Relaxed structures: HgSe

The amount of Sn in HgSe was varied, by putting it in place of one Se atom in cells of 32, 16 and 8 atoms. In each cell the atoms and the lattice relaxed.

HgSe (F-43m), relaxed in rev-vdW-DF2 (VASP):
{"group": "F-43m", "cell": {"a": 6.219}, "sites": [["Hg", "4a", 0, 0, 0], ["Se", "4c", 0.25, 0.25, 0.25]]}

HgSe (F-43m), relaxed in r2SCAN+D3(BJ) (our DFT code):
{"group": "F-43m", "cell": {"a": 6.15}, "sites": [["Hg", "4a", 0, 0, 0], ["Se", "4c", 0.25, 0.25, 0.25]]}

HgSe (F-43m), relaxed in LC-ωPBE (our DFT code):
{"group": "F-43m", "cell": {"a": 6.051}, "sites": [["Hg", "4a", 0, 0, 0], ["Se", "4c", 0.25, 0.25, 0.25]]}

Sn substituting for Se in HgSe (F-43m), 6.25% Sn, spin-polarized, relaxed in r2SCAN (our DFT code):
{"group": "I-43m", "cell": {"a": 12.415}, "sites": [["Hg", "8c", 0.1261, 0.1261, 0.8739], ["Hg", "24g", 0.1232, 0.1232, 0.3721], ["Se", "6b", 0, 0, 0.5], ["Se", "24g", 0.001, 0.2524, 0.7476], ["Sn", "2a", 0, 0, 0]]}

Sn substituting for Se in HgSe (F-43m), 6.25% Sn, spin-polarized, relaxed in PBEsol (our DFT code):
{"group": "I-43m", "cell": {"a": 12.312}, "sites": [["Hg", "8c", 0.1269, 0.1269, 0.8731], ["Hg", "24g", 0.1234, 0.1234, 0.3726], ["Se", "6b", 0, 0, 0.5], ["Se", "24g", 0.0008, 0.2522, 0.7478], ["Sn", "2a", 0, 0, 0]]}

Sn substituting for Se in HgSe (F-43m), 6.25% Sn, spin-polarized, relaxed in r2SCAN+D3(BJ) (our DFT code):
{"group": "I-43m", "cell": {"a": 12.346}, "sites": [["Hg", "8c", 0.1262, 0.1262, 0.8738], ["Hg", "24g", 0.123, 0.123, 0.3716], ["Se", "6b", 0, 0, 0.5], ["Se", "24g", 0.0013, 0.2526, 0.7474], ["Sn", "2a", 0, 0, 0]]}

Sn substituting for Se in HgSe (F-43m), 6.25% Sn, spin-polarized, relaxed in OFR2 (VASP):
{"group": "I-43m", "cell": {"a": 12.352}, "sites": [["Hg", "8c", 0.1262, 0.1262, 0.8738], ["Hg", "24g", 0.1231, 0.1231, 0.3719], ["Se", "6b", 0, 0, 0.5], ["Se", "24g", 0.0013, 0.2524, 0.7476], ["Sn", "2a", 0, 0, 0]]}

Sn substituting for Se in HgSe (F-43m), 12.5% Sn, spin-polarized, relaxed in r2SCAN (our DFT code):
{"group": "F-43m", "cell": {"a": 12.459}, "sites": [["Hg", "16e", 0.1244, 0.1244, 0.6244], ["Hg", "16e", 0.1248, 0.1248, 0.1248], ["Se", "4c", 0.25, 0.25, 0.25], ["Se", "24f", 0, 0, 0.25], ["Sn", "4d", 0.25, 0.25, 0.75]]}

Sn substituting for Se in HgSe (F-43m), 12.5% Sn, spin-polarized, relaxed in PBEsol (our DFT code):
{"group": "F-43m", "cell": {"a": 12.353}, "sites": [["Hg", "16e", 0.1236, 0.1236, 0.6236], ["Hg", "16e", 0.1248, 0.1248, 0.1248], ["Se", "4c", 0.25, 0.25, 0.25], ["Se", "24f", 0, 0, 0.2499], ["Sn", "4d", 0.25, 0.25, 0.75]]}

Sn substituting for Se in HgSe (F-43m), 12.5% Sn, spin-polarized, relaxed in r2SCAN+D3(BJ) (our DFT code):
{"group": "F-43m", "cell": {"a": 12.389}, "sites": [["Hg", "16e", 0.1243, 0.1243, 0.6243], ["Hg", "16e", 0.1248, 0.1248, 0.1248], ["Se", "4c", 0.25, 0.25, 0.25], ["Se", "24f", 0, 0, 0.2501], ["Sn", "4d", 0.25, 0.25, 0.75]]}

Sn substituting for Se in HgSe (F-43m), 12.5% Sn, spin-polarized, relaxed in OFR2 (VASP):
{"group": "F-43m", "cell": {"a": 12.391}, "sites": [["Hg", "16e", 0.1243, 0.1243, 0.6243], ["Hg", "16e", 0.1248, 0.1248, 0.1248], ["Se", "4c", 0.25, 0.25, 0.25], ["Se", "24f", 0, 0, 0.25], ["Sn", "4d", 0.25, 0.25, 0.75]]}

Sn substituting for Se in HgSe (F-43m), 25% Sn, spin-polarized, relaxed in r2SCAN (our DFT code):
{"group": "P-43m", "cell": {"a": 6.289}, "sites": [["Hg", "4e", 0.2521, 0.2521, 0.2521], ["Se", "3c", 0, 0.5, 0.5], ["Sn", "1a", 0, 0, 0]]}

Sn substituting for Se in HgSe (F-43m), 25% Sn, spin-polarized, relaxed in PBEsol (our DFT code) (doubtful):
{"group": "P-43m", "cell": {"a": 6.226}, "sites": [["Hg", "4e", 0.2532, 0.2532, 0.2532], ["Se", "3c", 0, 0.5, 0.5], ["Sn", "1a", 0, 0, 0]]}

Sn substituting for Se in HgSe (F-43m), 25% Sn, spin-polarized, relaxed in rev-vdW-DF2 (VASP) (doubtful):
{"group": "P-43m", "cell": {"a": 6.317}, "sites": [["Hg", "4e", 0.2524, 0.2524, 0.2524], ["Se", "3c", 0, 0.5, 0.5], ["Sn", "1a", 0, 0, 0]]}

Sn substituting for Se in HgSe (F-43m), 25% Sn, spin-polarized, relaxed in r2SCAN+D3(BJ) (our DFT code):
{"group": "P-43m", "cell": {"a": 6.252}, "sites": [["Hg", "4e", 0.2522, 0.2522, 0.2522], ["Se", "3c", 0, 0.5, 0.5], ["Sn", "1a", 0, 0, 0]]}

Sn substituting for Se in HgSe (F-43m), 25% Sn, spin-polarized, relaxed in OFR2 (VASP) (doubtful):
{"group": "P-43m", "cell": {"a": 6.243}, "sites": [["Hg", "4e", 0.2522, 0.2522, 0.2522], ["Se", "3c", 0, 0.5, 0.5], ["Sn", "1a", 0, 0, 0]]}
